Relaxed structures: YSc5Ga2N8

In YSc5Ga2N8, one Ga atom in 6 (6-fold site) was replaced by Si or Zn. All runs used one cell of 48 atoms, in which the atoms and the lattice relaxed.

YSc5Ga2N8 (Cm), relaxed in r2SCAN+D3(BJ):
{"group": "Cm", "cell": {"a": 13.875, "b": 3.176, "c": 10.521, "beta": 129.02}, "sites": [["Ga", "2a", 0.3765, 0.5, 0.6244], ["Ga", "2a", 0.4841, 0, 0.4917], ["N", "2a", 0.0482, 0, 0.6741], ["N", "2a", 0.0642, 0.5, 0.1876], ["N", "2a", 0.1885, 0, 0.0638], ["N", "2a", 0.1971, 0.5, 0.5536], ["N", "2a", 0.3156, 0.5, 0.9487], ["N", "2a", 0.3173, 0, 0.4408], ["N", "2a", 0.4425, 0.5, 0.3245], ["N", "2a", 0.4429, 0, 0.8148], ["Sc", "2a", 0.0014, 0, 0.001], ["Sc", "2a", 0.1204, 0.5, 0.8739], ["Sc", "2a", 0.1277, 0, 0.3748], ["Sc", "2a", 0.2525, 0.5, 0.2549], ["Sc", "2a", 0.3768, 0, 0.1304], ["Y", "2a", 0.2443, 0, 0.7409]]}

Zn substituting for Ga (6-fold site) in YSc5Ga2N8 (Cm), 1 in 6, relaxed in r2SCAN:
48
Lattice="6.9581 4.7973 -0.0244 -6.9581 4.7973 0.0244 0.3372 -4.7973 8.2219" pbc="T T T"
N 2.234 3.198 0.426
N -4.733 4.795 0.439
N 2.225 6.399 0.415
Sc 4.446 3.198 1.022
Sc -2.503 1.609 1.068
Sc -2.503 4.788 1.068
N -0.402 1.592 1.462
N -0.402 4.805 1.462
N -0.444 7.996 1.483
Y 1.833 1.593 2.12
Y -5.156 3.198 2.143
Y 1.833 4.803 2.12
N 4.149 1.554 2.651
N -2.902 3.198 2.68
N 4.149 4.842 2.651
Zn -0.801 3.198 3.008
Ga -0.801 -0.012 3.144
Ga -0.801 6.409 3.144
N 1.203 -0.001 3.657
N 1.596 3.198 3.743
N 1.203 6.398 3.657
Ga -3.097 1.628 4.176
Ga 3.666 3.198 4.179
Ga -3.097 4.769 4.176
N -1.216 -1.599 4.596
N -1.143 1.575 4.641
N -1.143 4.822 4.641
Sc 1.037 -1.599 5.135
Sc 1.04 1.594 5.134
Sc 1.04 4.802 5.134
N -3.667 0.032 5.617
N 3.291 1.567 5.593
N -3.67 3.198 5.552
Sc -1.51 -0.007 6.138
Sc 5.448 1.606 6.113
Sc -1.476 3.198 6.116
N 0.696 -3.191 6.663
N 0.696 -0.008 6.663
N 0.686 3.198 6.661
Sc 2.921 0.005 7.139
Sc -4.037 1.594 7.164
Sc 2.913 3.198 7.156
N -1.863 -1.599 7.707
N 5.095 -0.003 7.683
N -1.863 1.602 7.707
Sc 0.326 -1.599 8.21
Sc 7.269 0.006 8.183
Sc 0.311 1.593 8.208

Zn substituting for Ga (6-fold site) in YSc5Ga2N8 (Cm), 1 in 6, relaxed in PBEsol:
48
Lattice="6.9121 4.7739 -0.0298 -6.9121 4.7739 0.0298 0.3284 -4.7739 8.1685" pbc="T T T"
N 2.218 3.183 0.424
N -4.7 4.771 0.442
N 2.212 6.368 0.412
Sc 4.41 3.183 1.006
Sc -2.493 1.602 1.061
Sc -2.493 4.763 1.061
N -0.396 1.575 1.451
N -0.396 4.79 1.451
N -0.434 7.956 1.471
Y 1.822 1.588 2.104
Y -5.115 3.183 2.133
Y 1.822 4.777 2.104
N 4.116 1.557 2.622
N 4.116 4.808 2.622
N -2.878 3.183 2.652
Zn -0.788 3.183 3
Ga -0.786 -0.003 3.106
Ga -0.786 6.368 3.106
N 1.233 0 3.643
N 1.233 6.365 3.643
N 1.566 3.183 3.718
Ga 3.644 3.183 4.137
Ga -3.117 1.612 4.153
Ga -3.117 4.753 4.153
N -1.195 -1.591 4.571
N -1.139 1.566 4.611
N -1.139 4.799 4.611
Sc 1.018 -1.591 5.111
Sc 1.021 1.589 5.106
Sc 1.021 4.776 5.106
N -3.658 3.183 5.537
N -3.652 0.028 5.594
N 3.26 1.563 5.564
Sc -1.506 -0.006 6.098
Sc 5.406 1.597 6.069
Sc -1.48 3.183 6.073
N 0.684 -3.176 6.621
N 0.684 -0.007 6.621
N 0.675 3.183 6.616
Sc 2.893 0.005 7.09
Sc -4.019 1.586 7.12
Sc 2.888 3.183 7.101
N 5.054 -0.004 7.627
N -1.855 -1.591 7.661
N -1.858 1.595 7.657
Sc 7.216 0.004 8.124
Sc 0.316 -1.591 8.161
Sc 0.304 1.588 8.154

Zn substituting for Ga (6-fold site) in YSc5Ga2N8 (Cm), 1 in 6, relaxed in r2SCAN+D3(BJ):
48
Lattice="6.9329 4.7778 -0.0233 -6.9329 4.7778 0.0233 0.3371 -4.7778 8.1851" pbc="T T T"
N 2.224 3.185 0.424
N -4.715 4.775 0.435
N 2.217 6.373 0.412
Sc 4.426 3.185 1.019
Sc -2.498 1.603 1.065
Sc -2.498 4.768 1.065
N -0.402 1.578 1.465
N -0.402 4.792 1.465
N -0.442 7.963 1.488
Y 1.827 1.588 2.11
Y -5.133 3.185 2.132
Y 1.827 4.783 2.11
N 4.13 1.555 2.64
N 4.13 4.816 2.64
N -2.89 3.185 2.665
Zn -0.794 3.185 3.012
Ga -0.791 -0.007 3.117
Ga -0.791 6.377 3.117
N 1.219 -0.001 3.647
N 1.219 6.371 3.647
N 1.583 3.185 3.727
Ga 3.659 3.185 4.149
Ga -3.101 1.616 4.157
Ga -3.101 4.755 4.157
N -1.202 -1.593 4.572
N -1.138 1.568 4.613
N -1.138 4.802 4.613
Sc 1.032 -1.593 5.114
Sc 1.037 1.589 5.112
Sc 1.037 4.781 5.112
N -3.657 3.185 5.531
N -3.652 0.031 5.588
N 3.281 1.561 5.565
Sc -1.502 -0.007 6.107
Sc 5.431 1.599 6.083
Sc -1.474 3.185 6.085
N 0.693 -3.178 6.637
N 0.693 -0.007 6.637
N 0.685 3.185 6.633
Sc 2.911 0.004 7.106
Sc -4.022 1.588 7.129
Sc 2.904 3.185 7.118
N 5.077 -0.004 7.648
N -1.854 -1.593 7.673
N -1.856 1.596 7.671
Sc 7.244 0.005 8.148
Sc 0.324 -1.593 8.178
Sc 0.311 1.588 8.171
